Relaxed structures: MgBeSn2P4

In MgBeSn2P4, one Mg atom in 4 was replaced by Zn or In. All runs used one cell of 32 atoms, in which the atoms and the lattice relaxed.

MgBeSn2P4 (I-4), relaxed in r2SCAN (VASP):
{"group": "I-4", "cell": {"a": 5.613, "c": 11.324}, "sites": [["Be", "2d", 0, 0.5, 0.75], ["Mg", "2a", 0, 0, 0], ["P", "8g", 0.2253, 0.7264, 0.8655], ["Sn", "2b", 0, 0, 0.5], ["Sn", "2c", 0, 0.5, 0.25]]}

Zn substituting for Mg in MgBeSn2P4 (I-4), 1 in 4, relaxed in r2SCAN (VASP):
{"group": "I-4", "cell": {"a": 7.905, "c": 22.546}, "sites": [["Be", "8g", 0.2468, 0.7523, 0.1238], ["Mg", "2b", 0, 0, 0.5], ["Mg", "2c", 0, 0.5, 0.25], ["Mg", "2d", 0, 0.5, 0.75], ["P", "8g", 0.0234, 0.7597, 0.064], ["P", "8g", 0.0242, 0.2533, 0.3187], ["P", "8g", 0.0248, 0.7505, 0.5675], ["P", "8g", 0.0252, 0.2495, 0.8168], ["Sn", "4e", 0, 0, 0.2516], ["Sn", "4f", 0, 0.5, 0.5004], ["Sn", "8g", 0.2476, 0.7516, 0.8758], ["Zn", "2a", 0, 0, 0]]}

Zn substituting for Mg in MgBeSn2P4 (I-4), 1 in 4, relaxed in PBEsol (VASP):
{"group": "I-4", "cell": {"a": 7.866, "c": 22.484}, "sites": [["Be", "8g", 0.246, 0.7525, 0.1236], ["Mg", "2b", 0, 0, 0.5], ["Mg", "2c", 0, 0.5, 0.25], ["Mg", "2d", 0, 0.5, 0.75], ["P", "8g", 0.0249, 0.7609, 0.0639], ["P", "8g", 0.0262, 0.2539, 0.3193], ["P", "8g", 0.0268, 0.7507, 0.5679], ["P", "8g", 0.0274, 0.2495, 0.8171], ["Sn", "4e", 0, 0, 0.2519], ["Sn", "4f", 0, 0.5, 0.5004], ["Sn", "8g", 0.2473, 0.7517, 0.8758], ["Zn", "2a", 0, 0, 0]]}

In substituting for Mg in MgBeSn2P4 (I-4), 1 in 4, relaxed in r2SCAN (VASP):
{"group": "I-4", "cell": {"a": 7.991, "c": 22.53}, "sites": [["Be", "8g", 0.2482, 0.7485, 0.6253], ["In", "2a", 0, 0, 0], ["Mg", "2b", 0, 0, 0.5], ["Mg", "2c", 0, 0.5, 0.25], ["Mg", "2d", 0, 0.5, 0.75], ["P", "8g", 0.0258, 0.7459, 0.0676], ["P", "8g", 0.0275, 0.25, 0.8167], ["P", "8g", 0.0278, 0.752, 0.5674], ["P", "8g", 0.028, 0.2513, 0.3172], ["Sn", "4e", 0, 0, 0.2505], ["Sn", "4f", 0, 0.5, 0.5024], ["Sn", "8g", 0.2464, 0.2502, 0.6263]]}

In substituting for Mg in MgBeSn2P4 (I-4), 1 in 4, relaxed in PBEsol (VASP):
{"group": "I-4", "cell": {"a": 7.951, "c": 22.459}, "sites": [["Be", "8g", 0.2482, 0.251, 0.8749], ["In", "2a", 0, 0, 0], ["Mg", "2b", 0, 0, 0.5], ["Mg", "2c", 0, 0.5, 0.25], ["Mg", "2d", 0, 0.5, 0.75], ["P", "8g", 0.0271, 0.7462, 0.0679], ["P", "8g", 0.0294, 0.25, 0.817], ["P", "8g", 0.0297, 0.7525, 0.5678], ["P", "8g", 0.0299, 0.252, 0.3178], ["Sn", "4e", 0, 0, 0.2507], ["Sn", "4f", 0, 0.5, 0.5025], ["Sn", "8g", 0.2465, 0.2504, 0.6263]]}
